PbBiPO6 (P312)

This crystal was modelled from BaBiAsO6 (P312) by replacing As by P, then replacing Ba by Pb.

r2SCAN: meta-GGA DFT (VASP), gave the structure
HSE06: hybrid DFT (VASP), relaxed for itself
PBEsol: plane-wave DFT (VASP), relaxed for itself

Computing times, on virtual CPUs of a shared AMD EPYC server
Method | k-points | One run
r2SCAN (VASP) | 6×6×5 | 3.7 min on 1 CPU
PBEsol (VASP) | 6×6×5 | 1.8 min on 1 CPU
revTPSS (VASP) | 6×6×5 | 6 min on 1 CPU
LMBJ (VASP) | 6×6×5 | 6.1 min on 1 CPU
CAM-B3LYP (VASP) | 3×3×3 | 4.1 min on 8 CPUs
HSE06 (VASP) | 3×3×3 | 2.3 min on 16 CPUs
One run is the wall time to compute the 9-atom cell from scratch, at fixed geometry with those k-points, plus any analysis of its bands, orbitals and charges, which differs between methods. Semilocal runs correct the energies, forces and stresses of HSE06 (VASP) for a coarse k-mesh, and a single run's time leaves them out.

Spin-orbit coupling is left out of the properties listed below, though the crystal holds Bi and Pb. The formation energy's elemental references include orthorhombic P. The HSE06 k-mesh is coarse, which can put its gap about 0.05 eV off.

The crystal is trigonal (P312). Its primitive cell in JSON:
{"lattice_angstrom": [[5.1505, 0.0, 0.0], [-2.5753, 4.4605, 0.0], [0.0, 0.0, 5.3468]], "species": ["O", "O", "O", "O", "O", "O", "P", "Pb", "Bi"], "fractional": [[0.4059, 0.0541, 0.6923], [0.9459, 0.3519, 0.6923], [0.6481, 0.5941, 0.6923], [0.9459, 0.5941, 0.3077], [0.6481, 0.0541, 0.3077], [0.4059, 0.3519, 0.3077], [0.6667, 0.3333, 0.5], [0.0, 0.0, 0.0], [0.3333, 0.6667, 0.5]]}

Method | Band gap (eV) | Formation energy (eV/atom) | Volume per atom (Å³) | Bulk modulus (GPa)
r2SCAN | 1.11 | −1.437 | 13.65 | 113
HSE06 | 2.17 | −1.316 | 13.58 | n/a
PBEsol | 0.68 | −1.409 | 13.59 | 109

In r2SCAN the gap is indirect; the valence edge is mainly O p and Pb s; the conduction edge is mainly O p and Bi s. CAM-B3LYP typically makes a semiconductor's gap 2.5 eV too wide. The hybrid CAM-B3LYP in the program VASP disagrees on the band gap, giving 4.73 eV.

At 0 K, PBEsol finds no imaginary vibration at the zone centre.